Crystal record: Cd2HgS2Se (P3m1)

The starting structure is that of CdS (F-43m), with 1/3 of the Cd replaced by Hg and 1/3 of the S replaced by Se in one ordered arrangement.

PBEsol: plane-wave DFT (VASP), gave the structure
HSE03: hybrid DFT (VASP), at the PBEsol geometry
MACE-MPA-0: machine-learned potential, relaxed for itself
TPSS: meta-GGA DFT (VASP), relaxed for itself

Computing times, on virtual CPUs of a shared server
Method | k-points | One run
PBEsol (VASP) | 7×7×3 | 49 s on 1 CPU
TPSS (VASP) | 7×7×3 | 4.9 min on 4 CPUs
HSE03 (VASP) | 4×4×1 | 2.9 min on 1 CPU
MACE-MPA-0 | n/a | under 1 s on 1 CPU
One run is the wall time to compute the 6-atom cell from scratch, at fixed geometry with those k-points, plus any analysis of its bands, orbitals and charges, which differs between methods.

Spin-orbit coupling is left out of the properties listed below, though the crystal holds Hg. The formation energy's elemental references include the S8 molecule.

Band gap (eV): PBEsol gives 0.00, HSE03 gives 0.77, TPSS gives 0.16
Formation energy (eV/atom): PBEsol gives −0.460, MACE-MPA-0 gives −0.482
Volume per atom (Å³): PBEsol gives 26.16, MACE-MPA-0 gives 27.86, TPSS gives 27.64
Bulk modulus (GPa): PBEsol gives 58, MACE-MPA-0 gives 46
Highest TO phonon at Γ (cm⁻¹): PBEsol gives 281, MACE-MPA-0 gives 261

It has no band gap in PBEsol. The force field Stillinger-Weber disagrees on the highest TO phonon at Γ, giving 369 cm⁻¹. Local-orbital vdW-DF in the program SIESTA disagrees on the formation energy, giving −0.622 eV/atom.

At 0 K, PBEsol finds no imaginary vibration at the zone centre.

The crystal is trigonal (P3m1). Its primitive cell in POSCAR format:
Cd2HgS2Se
1.0
4.1961 0 0
-2.0981 3.6339 0
0 0 10.2948
S Se Cd Hg
2 1 2 1
Direct
0 0 0.2463
0.3333 0.6667 0.9242
0.6667 0.3333 0.579
0 0 0
0.6667 0.3333 0.3225
0.3333 0.6667 0.6779

Hg has 1 S at 2.54 and 3 Se at 2.63 Å.